Computed properties of V2Ru2PtAu3 (Fmmm)

V2Ru2PtAu3 was modelled from VRuPt2 (P4/mmm) by replacing 75% of the Pt by Au in an ordered pattern.

Structure relaxed by r2SCAN in a DFT program. Relaxed separately: PBEsol and the machine-learned potential SevenNet-l3i5.

Computing times, on virtual CPUs of a shared Intel Xeon server
Method | k-points | One run
r2SCAN | 9×9×9 | 3.7 min on 4 CPUs
PBEsol | 9×9×9 | 3.5 min on 2 CPUs
r2SCAN (second run) | 9×9×9 | 4.5 min on 2 CPUs
SevenNet-l3i5 | n/a | 1.2 s on 1 CPU
PBEsol+DMFT (w2dynamics) | 8×8×8 | not given
One run is the wall time to compute the 8-atom cell from scratch, at fixed geometry with those k-points, plus any analysis of its bands, orbitals and charges, which differs between methods. DMFT's k-points and times are for primitive cells, which can have fewer atoms, and one run covers its bands and all the iterations of its loop.

A machine-learned potential finds that this structure, once disturbed, distorts and gains at least 58 meV per atom. r2SCAN tends to overstate a metal's moments. The density of states is a broadened average over interpolated bands, and can be 20% or more from the value at the Fermi level itself. Bulk V2Ru2PtAu3 was computed with parallel spins. At its relaxed geometry under PBEsol, the lower of two antiparallel starts ends about 20 meV per magnetic atom higher, and no other order was tried. That test may not hold for r2SCAN, which finds much larger moments.

The crystal is orthorhombic (Fmmm). Its primitive cell in JSON:
{"lattice_angstrom": [[-3.8323, 3.8666, 0.0], [-3.8323, -3.8666, 0.0], [3.8323, 0.0, 4.1134]], "species": ["V", "V", "Ru", "Ru", "Au", "Au", "Au", "Pt"], "fractional": [[0.0, 0.0, 0.0], [0.5, 0.5, 0.0], [0.0, 0.5, 0.0], [0.5, 0.0, 0.0], [0.5, 0.0, 0.5], [0.0, 0.5, 0.5], [0.0, 0.0, 0.5], [0.5, 0.5, 0.5]]}

Formation energy (eV/atom): PBEsol gives −0.008, SevenNet-l3i5 gives 0.070
Spin moment per atom (μB): PBEsol gives 0.19
Volume per atom (Å³): PBEsol gives 14.73, SevenNet-l3i5 gives 15.40
Bulk modulus (GPa): PBEsol gives 236, SevenNet-l3i5 gives 198
Density of states within 0.4 eV of E_F (states/eV per atom): PBEsol gives 0.86
Shear modulus (GPa): PBEsol gives 106, SevenNet-l3i5 gives 44

Dynamical mean-field theory (PBEsol+DMFT in w2dynamics; U = 4.7 eV and J = 0.62 eV on Ru d; U = 4.9 eV and J = 0.64 eV on V d) describes the paramagnet at 600 K. Such results depend on U and J. The paramagnet is a metal whose quasiparticles are damped, so its mass enhancement is rough. It has a mass enhancement of 1.8 and unscreened d moments of up to 1.0 μB.

At 0 K, r2SCAN finds a vibration that is very soft or unstable.